Relaxed structures: Au2Ag

Films of Au2Ag with (100) faces were cut to different thicknesses. Each has the bulk's composition, and bare surfaces. The in-plane lattice was held at the bulk's, and all atoms relaxed.

Au2Ag (Cmcm), relaxed in r2SCAN:
{"group": "Cmcm", "cell": {"a": 4.136, "b": 12.264, "c": 4.125}, "sites": [["Ag", "4c", 0, 0.0833, 0.25], ["Au", "4c", 0, 0.2506, 0.75], ["Au", "4c", 0, 0.4176, 0.25]]}

Au2Ag (Cmcm), relaxed in PBEsol:
{"group": "Cmcm", "cell": {"a": 4.095, "b": 12.151, "c": 4.067}, "sites": [["Ag", "4c", 0, 0.0832, 0.25], ["Au", "4c", 0, 0.2505, 0.75], ["Au", "4c", 0, 0.4175, 0.25]]}

Au2Ag (Cmcm), relaxed in r2SCAN+D3(BJ):
{"group": "Cmcm", "cell": {"a": 4.109, "b": 12.193, "c": 4.093}, "sites": [["Ag", "4c", 0, 0.0833, 0.25], ["Au", "4c", 0, 0.2505, 0.75], ["Au", "4c", 0, 0.4176, 0.25]]}

The (100) surface of Au2Ag (Cmcm), 4.1 Å film, relaxed in r2SCAN:
12
Lattice="4.1246 0 0 0 12.2634 0 0 0 15.0476" pbc="T T F"
Ag 3.093 4.964 6.322
Ag 1.031 7.3 6.322
Au 1.031 2.911 6.51
Au 3.093 9.352 6.51
Au 3.093 0.955 6.761
Au 1.031 11.308 6.761
Au 1.031 5.177 8.286
Au 3.093 7.087 8.286
Au 3.093 3.221 8.537
Au 1.031 9.043 8.537
Ag 1.031 1.168 8.726
Ag 3.093 11.095 8.726

The (100) surface of Au2Ag (Cmcm), 4.1 Å film, relaxed in PBEsol:
12
Lattice="4.0665 0 0 0 12.1506 0 0 0 15.0476" pbc="T T F"
Ag 3.05 4.955 6.347
Ag 1.017 7.196 6.347
Au 1.017 2.897 6.535
Au 3.05 9.253 6.535
Au 3.05 0.954 6.734
Au 1.017 11.197 6.734
Au 1.017 5.122 8.313
Au 3.05 7.029 8.313
Au 3.05 3.178 8.513
Au 1.017 8.973 8.513
Ag 1.017 1.12 8.701
Ag 3.05 11.03 8.701

The (100) surface of Au2Ag (Cmcm), 4.1 Å film, relaxed in r2SCAN+D3(BJ):
12
Lattice="4.0932 0 0 0 12.1932 0 0 0 15.0476" pbc="T T F"
Ag 3.07 4.959 6.337
Ag 1.023 7.234 6.337
Au 1.023 2.91 6.502
Au 3.07 9.284 6.502
Au 3.07 0.957 6.716
Au 1.023 11.236 6.716
Au 1.023 5.14 8.332
Au 3.07 7.054 8.332
Au 3.07 3.187 8.546
Au 1.023 9.006 8.546
Ag 1.023 1.137 8.71
Ag 3.07 11.056 8.71

The (100) surface of Au2Ag (Cmcm), 6.1 Å film, relaxed in r2SCAN:
18
Lattice="4.1246 0 0 0 12.2634 0 0 0 17.0953" pbc="T T F"
Au 3.093 1.004 6.486
Ag 3.093 5.056 6.53
Ag 1.031 7.208 6.53
Au 1.031 11.259 6.486
Au 1.031 3.012 6.553
Au 3.093 9.252 6.553
Ag 1.031 0.984 8.548
Au 3.093 3.04 8.548
Au 1.031 5.13 8.548
Au 3.093 7.134 8.548
Au 1.031 9.224 8.548
Ag 3.093 11.279 8.548
Au 1.031 3.012 10.542
Au 3.093 9.252 10.542
Au 3.093 1.004 10.609
Ag 3.093 5.056 10.565
Ag 1.031 7.208 10.565
Au 1.031 11.259 10.609

The (100) surface of Au2Ag (Cmcm), 6.1 Å film, relaxed in PBEsol:
18
Lattice="4.0665 0 0 0 12.1506 0 0 0 17.0953" pbc="T T F"
Au 3.05 0.996 6.507
Ag 3.05 5.016 6.544
Ag 1.017 7.135 6.544
Au 1.017 11.154 6.507
Au 1.017 2.984 6.568
Au 3.05 9.166 6.568
Ag 1.017 0.98 8.548
Au 3.05 3.019 8.548
Au 1.017 5.078 8.548
Au 3.05 7.072 8.548
Au 1.017 9.131 8.548
Ag 3.05 11.17 8.548
Au 1.017 2.984 10.527
Au 3.05 9.166 10.527
Au 3.05 0.996 10.588
Ag 3.05 5.016 10.551
Ag 1.017 7.135 10.551
Au 1.017 11.154 10.588

The (100) surface of Au2Ag (Cmcm), 6.1 Å film, relaxed in r2SCAN+D3(BJ):
18
Lattice="4.0932 0 0 0 12.1932 0 0 0 17.0953" pbc="T T F"
Au 3.07 1 6.476
Au 1.023 2.999 6.537
Ag 3.07 5.032 6.512
Ag 1.023 7.161 6.512
Au 3.07 9.194 6.537
Au 1.023 11.194 6.476
Ag 1.023 0.984 8.548
Au 3.07 3.029 8.548
Au 1.023 5.1 8.548
Au 3.07 7.093 8.548
Au 1.023 9.164 8.548
Ag 3.07 11.209 8.548
Au 3.07 1 10.619
Au 1.023 2.999 10.558
Ag 3.07 5.032 10.584
Ag 1.023 7.161 10.584
Au 3.07 9.194 10.558
Au 1.023 11.194 10.619

The (100) surface of Au2Ag (Cmcm), 8.2 Å film, relaxed in r2SCAN:
24
Lattice="4.1246 0 0 0 12.2634 0 0 0 19.1429" pbc="T T F"
Au 3.093 0.969 6.525
Ag 3.093 4.997 6.464
Ag 1.031 7.266 6.464
Au 1.031 11.295 6.525
Au 1.031 2.929 6.553
Au 3.093 9.335 6.553
Au 1.031 5.127 8.426
Au 3.093 7.137 8.426
Ag 1.031 0.99 8.627
Au 3.093 3.048 8.562
Au 1.031 9.216 8.562
Ag 3.093 11.274 8.627
Ag 3.093 5.142 10.516
Ag 1.031 7.121 10.516
Au 1.031 3.084 10.581
Au 3.093 9.179 10.581
Au 3.093 1.005 10.717
Au 1.031 11.258 10.717
Au 3.093 3.203 12.59
Au 1.031 5.163 12.618
Au 3.093 7.1 12.618
Au 1.031 9.06 12.59
Ag 1.031 1.134 12.679
Ag 3.093 11.129 12.679

The (100) surface of Au2Ag (Cmcm), 8.2 Å film, relaxed in PBEsol:
24
Lattice="4.0665 0 0 0 12.1506 0 0 0 19.1429" pbc="T T F"
Ag 3.05 4.972 6.496
Ag 1.017 7.179 6.496
Au 3.05 0.968 6.553
Au 1.017 2.922 6.577
Au 3.05 9.229 6.577
Au 1.017 11.182 6.553
Au 1.017 5.075 8.455
Au 3.05 7.076 8.455
Ag 1.017 0.984 8.623
Au 3.05 3.021 8.567
Au 1.017 9.129 8.567
Ag 3.05 11.167 8.623
Ag 3.05 5.091 10.519
Ag 1.017 7.059 10.519
Au 1.017 3.054 10.576
Au 3.05 9.097 10.576
Au 3.05 1 10.688
Au 1.017 11.15 10.688
Ag 1.017 1.103 12.647
Au 3.05 3.154 12.566
Au 1.017 5.107 12.59
Au 3.05 7.044 12.59
Au 1.017 8.997 12.566
Ag 3.05 11.047 12.647

The (100) surface of Au2Ag (Cmcm), 8.2 Å film, relaxed in r2SCAN+D3(BJ):
24
Lattice="4.0932 0 0 0 12.1932 0 0 0 19.1429" pbc="T T F"
Au 3.07 0.969 6.513
Au 1.023 2.928 6.542
Ag 3.07 4.984 6.461
Ag 1.023 7.21 6.461
Au 3.07 9.265 6.542
Au 1.023 11.224 6.513
Au 1.023 5.097 8.443
Au 3.07 7.096 8.443
Ag 1.023 0.987 8.614
Au 3.07 3.034 8.561
Au 1.023 9.159 8.561
Ag 3.07 11.206 8.614
Ag 3.07 5.109 10.529
Ag 1.023 7.084 10.529
Au 1.023 3.062 10.582
Au 3.07 9.131 10.582
Au 3.07 1 10.7
Au 1.023 11.194 10.7
Au 3.07 3.168 12.601
Au 1.023 5.128 12.63
Au 3.07 7.066 12.63
Au 1.023 9.025 12.601
Ag 1.023 1.113 12.682
Ag 3.07 11.08 12.682

The (100) surface of Au2Ag (Cmcm), 10.2 Å film, relaxed in r2SCAN:
30
Lattice="4.1246 0 0 0 12.2634 0 0 0 21.1906" pbc="T T F"
Au 3.093 0.995 6.508
Au 1.031 2.988 6.53
Ag 3.093 5.035 6.462
Ag 1.031 7.229 6.462
Au 3.093 9.275 6.53
Au 1.031 11.268 6.508
Au 1.031 5.142 8.472
Au 3.093 7.122 8.472
Ag 1.031 1.017 8.562
Au 3.093 3.091 8.55
Au 1.031 9.173 8.55
Ag 3.093 11.247 8.562
Au 3.093 1.032 10.595
Au 1.031 3.101 10.595
Ag 3.093 5.134 10.595
Ag 1.031 7.13 10.595
Au 3.093 9.163 10.595
Au 1.031 11.231 10.595
Ag 1.031 1.017 12.629
Au 3.093 3.091 12.641
Au 1.031 9.173 12.641
Ag 3.093 11.247 12.629
Au 1.031 5.142 12.719
Au 3.093 7.122 12.719
Au 3.093 0.995 14.682
Au 1.031 2.988 14.66
Ag 3.093 5.035 14.729
Ag 1.031 7.229 14.729
Au 3.093 9.275 14.66
Au 1.031 11.268 14.682

The (100) surface of Au2Ag (Cmcm), 10.2 Å film, relaxed in PBEsol:
30
Lattice="4.0665 0 0 0 12.1506 0 0 0 21.1906" pbc="T T F"
Ag 3.05 5.002 6.51
Ag 1.017 7.149 6.51
Au 3.05 0.989 6.551
Au 1.017 2.967 6.573
Au 3.05 9.183 6.573
Au 1.017 11.162 6.551
Au 1.017 5.088 8.503
Au 3.05 7.062 8.503
Ag 1.017 1.006 8.581
Au 3.05 3.058 8.566
Au 1.017 9.092 8.566
Ag 3.05 11.145 8.581
Au 3.05 1.022 10.595
Au 1.017 3.068 10.595
Ag 3.05 5.084 10.595
Ag 1.017 7.067 10.595
Au 3.05 9.083 10.595
Au 1.017 11.128 10.595
Ag 1.017 1.006 12.61
Au 3.05 3.058 12.625
Au 1.017 9.092 12.625
Ag 3.05 11.145 12.61
Au 1.017 5.088 12.687
Au 3.05 7.062 12.687
Au 3.05 0.989 14.64
Au 1.017 2.967 14.618
Au 3.05 9.183 14.618
Au 1.017 11.162 14.64
Ag 3.05 5.002 14.68
Ag 1.017 7.149 14.68

The (100) surface of Au2Ag (Cmcm), 10.2 Å film, relaxed in r2SCAN+D3(BJ):
30
Lattice="4.0932 0 0 0 12.1932 0 0 0 21.1906" pbc="T T F"
Au 3.07 0.991 6.505
Au 1.023 2.978 6.527
Ag 3.07 5.015 6.462
Ag 1.023 7.178 6.462
Au 3.07 9.215 6.527
Au 1.023 11.202 6.505
Au 1.023 5.11 8.482
Au 3.07 7.083 8.482
Ag 1.023 1.011 8.563
Au 3.07 3.073 8.553
Au 1.023 9.121 8.553
Ag 3.07 11.182 8.563
Au 3.07 1.023 10.595
Au 1.023 3.078 10.595
Ag 3.07 5.103 10.595
Ag 1.023 7.09 10.595
Au 3.07 9.115 10.595
Au 1.023 11.17 10.595
Ag 1.023 1.011 12.627
Au 3.07 3.073 12.637
Au 1.023 9.121 12.637
Ag 3.07 11.182 12.627
Au 1.023 5.11 12.708
Au 3.07 7.083 12.708
Au 3.07 0.991 14.685
Au 1.023 2.978 14.664
Ag 3.07 5.015 14.729
Ag 1.023 7.178 14.729
Au 3.07 9.215 14.664
Au 1.023 11.202 14.685
